Tetragonal Ga4As2PBi from first principles

This crystal was derived from Ga4As3Bi (Amm2) by rearranging the As and Bi atoms into a pattern of space group Ima2, then replacing 33.3% of the As by P in an ordered pattern.

r2SCAN: meta-GGA DFT (VASP), gave the structure
HSE06: hybrid DFT (VASP), relaxed for itself
PBEsol: plane-wave DFT (Quantum ESPRESSO), relaxed for itself

Computing times, on virtual CPUs of a shared Intel Xeon server
Method | k-points | One run
r2SCAN (VASP) | 4×4×4 | not given
PBEsol (Quantum ESPRESSO) | 4×4×4 | 3.2 min on 4 CPUs
mBJ (VASP) | 4×4×4 | not given
HSE06 (VASP) | 3×3×3 | not given
HSEsol (VASP) | 3×3×3 | not given
One run is the wall time to compute the 8-atom cell from scratch, at fixed geometry with those k-points, plus any analysis of its bands, orbitals and charges, which differs between methods. Semilocal runs correct the energies, forces and stresses of HSE06 (VASP) and HSEsol (VASP) for a coarse k-mesh, and a single run's time leaves them out.

Spin-orbit coupling is left out of the properties listed below, though the crystal holds Bi. The formation energy's elemental references include orthorhombic P. The HSE06 k-mesh is coarse, which can put its gap about 0.1 eV off.

The crystal is tetragonal (P-42m). Its primitive cell in extended XYZ format, in Å:
8
Lattice="4.0918 -4.0918 0 4.0776 4.0776 0 0 0 5.7867" pbc="T T T"
Ga 4.117 3.987 0.262
Ga 4.045 0.084 0.262
Ga 2.13 1.999 2.972
Ga 6.033 2.071 2.972
P 2.042 -0.004 1.617
As 6.127 -0.011 1.617
As 4.081 2.035 4.51
Bi 4.088 -2.049 4.51

Band gap (eV): r2SCAN gives 0.03, HSE06 gives 0.39, PBEsol gives 0.00
Formation energy (eV/atom): r2SCAN gives −0.287, HSE06 gives −0.300, PBEsol gives −0.177
Volume per atom (Å³): r2SCAN gives 24.14, HSE06 gives 24.19, PBEsol gives 24.05

The r2SCAN gap is so narrow that the bands may be crossed or inverted. The tight-binding model GFN1-xTB disagrees on the volume per atom, giving 26.76 Å³.

At 0 K, SG4 in the program VASP finds no imaginary vibration at the zone centre. Its r2SCAN energy of mixing from Ga4As3Bi and Ga4P3Bi in the P-43m structure is +3 meV/atom.